Crystal record: Mg6SeS5 (P31m)

Mg6SeS5 was built from MgSe (P63mc) by replacing 83.3% of the Se by S in an ordered pattern.

The geometry is from PBEsol (VASP, 370 eV cutoff) under symmetry constraints. Single-point runs followed with the hybrid HSE06@PBE (GPAW) and GLLB-SC (GPAW). Values from the machine-learned potential PET-MAD-S 1.6 follow a separate relaxation.

Computing times, on virtual CPUs of a shared server
Method | k-points | One run
PBEsol (VASP) | 4×4×4 | not given
GLLB-SC (GPAW) | 4×4×4 | 2.9 min on 2 CPUs
HSE06@PBE (GPAW) | 2×3×3 | 2 min on 4 CPUs
PET-MAD-S 1.6 | n/a | under 1 s on 1 CPU
One run is the wall time to compute the 12-atom cell from scratch, at fixed geometry with those k-points, plus any analysis of its bands, orbitals and charges, which differs between methods.

The formation energy's elemental references include the S8 molecule.

The crystal is trigonal (P31m). Its primitive cell in extended XYZ format, in Å:
12
Lattice="0 0 6.4755 0 7.028 0 -6.0864 -3.514 0" pbc="T T T"
Mg -4.128 -2.384 3.243
Mg -2.029 1.253 3.243
Mg -6.016 1.13 3.243
Mg 0 2.343 6.468
Mg -4.058 2.343 6.468
Mg -2.029 -1.171 6.341
S -4.081 -2.356 5.693
S -2.029 1.199 5.693
S -6.063 1.158 5.693
S 0 2.343 2.447
S -4.058 2.343 2.447
Se -2.029 -1.171 2.444

Property | Method and value
Band gap (eV) | PBEsol gives 3.14, HSE06@PBE gives 4.28, GLLB-SC gives 6.03
Formation energy (eV/atom) | PBEsol gives −1.387, PET-MAD-S 1.6 gives −1.643
Volume per atom (Å³) | PBEsol gives 23.08, PET-MAD-S 1.6 gives 23.29
Mean static permittivity | PBEsol gives 6.9
Bulk modulus (GPa) | PBEsol gives 56, PET-MAD-S 1.6 gives 56
Harmonic-mean electron mass (m_e) | PBEsol gives 0.244, GLLB-SC gives 0.296

In PBEsol the gap is direct in this ordered cell; the valence edge is mainly S p and Se p; the conduction edge is mainly S s and Mg s.

At 0 K, PBEsol finds no imaginary vibration at the zone centre.